Relaxed structures: InGaB2N4

One point defect at a time was put into InGaB2N4: Ga-on-B antisite; Ga-on-In antisite. The perfect cell has 72 atoms. Its lattice was held, and the atoms relaxed.

A neutral Ga-on-In antisite in InGaB2N4 (I-42m), 72-atom cell, relaxed in HSE06:
{"group": "I-42m", "cell": {"a": 12.221, "c": 8.785}, "sites": [["B", "4d", 0, 0.5, 0.25], ["B", "16j", 0.0023, 0.1658, 0.7525], ["B", "16j", 0.1662, 0.3325, 0.2492], ["Ga", "2a", 0, 0, 0], ["Ga", "2b", 0, 0, 0.5], ["Ga", "8g", 0, 0.332, 0.5], ["Ga", "8i", 0.165, 0.165, 0.9989], ["In", "8f", 0, 0.3332, 0], ["In", "8i", 0.1671, 0.1671, 0.4997], ["N", "8i", 0.0786, 0.0786, 0.6575], ["N", "8i", 0.083, 0.083, 0.1455], ["N", "8i", 0.2439, 0.2439, 0.1553], ["N", "16j", 0.0776, 0.253, 0.3412], ["N", "16j", 0.0783, 0.4115, 0.6561], ["N", "16j", 0.0894, 0.2458, 0.8432]]}

A neutral Ga-on-In antisite in InGaB2N4 (I-42m), 72-atom cell, relaxed in PBEsol:
{"group": "I-42m", "cell": {"a": 12.207, "c": 8.821}, "sites": [["B", "4d", 0, 0.5, 0.25], ["B", "16j", 0.0021, 0.1658, 0.7527], ["B", "16j", 0.1662, 0.3326, 0.2492], ["Ga", "2a", 0, 0, 0], ["Ga", "2b", 0, 0, 0.5], ["Ga", "8g", 0, 0.3319, 0.5], ["Ga", "8i", 0.1651, 0.1651, 0.999], ["In", "8f", 0, 0.3333, 0], ["In", "8i", 0.167, 0.167, 0.4997], ["N", "8i", 0.0785, 0.0785, 0.6584], ["N", "8i", 0.083, 0.083, 0.146], ["N", "8i", 0.2438, 0.2438, 0.1561], ["N", "16j", 0.0776, 0.2529, 0.3403], ["N", "16j", 0.0782, 0.4114, 0.6569], ["N", "16j", 0.0895, 0.2458, 0.8425]]}

A neutral Ga-on-In antisite in InGaB2N4 (I-42m), 72-atom cell, relaxed in r2SCAN:
{"group": "I-42m", "cell": {"a": 12.252, "c": 8.821}, "sites": [["B", "4d", 0, 0.5, 0.25], ["B", "16j", 0.0024, 0.1659, 0.7525], ["B", "16j", 0.1662, 0.3325, 0.2491], ["Ga", "2a", 0, 0, 0], ["Ga", "2b", 0, 0, 0.5], ["Ga", "8g", 0, 0.332, 0.5], ["Ga", "8i", 0.165, 0.165, 0.9988], ["In", "8f", 0, 0.3331, 0], ["In", "8i", 0.1671, 0.1671, 0.4996], ["N", "8i", 0.0785, 0.0785, 0.6576], ["N", "8i", 0.083, 0.083, 0.1449], ["N", "8i", 0.2437, 0.2437, 0.1552], ["N", "16j", 0.0774, 0.253, 0.3411], ["N", "16j", 0.0782, 0.4114, 0.6561], ["N", "16j", 0.0897, 0.2458, 0.8431]]}
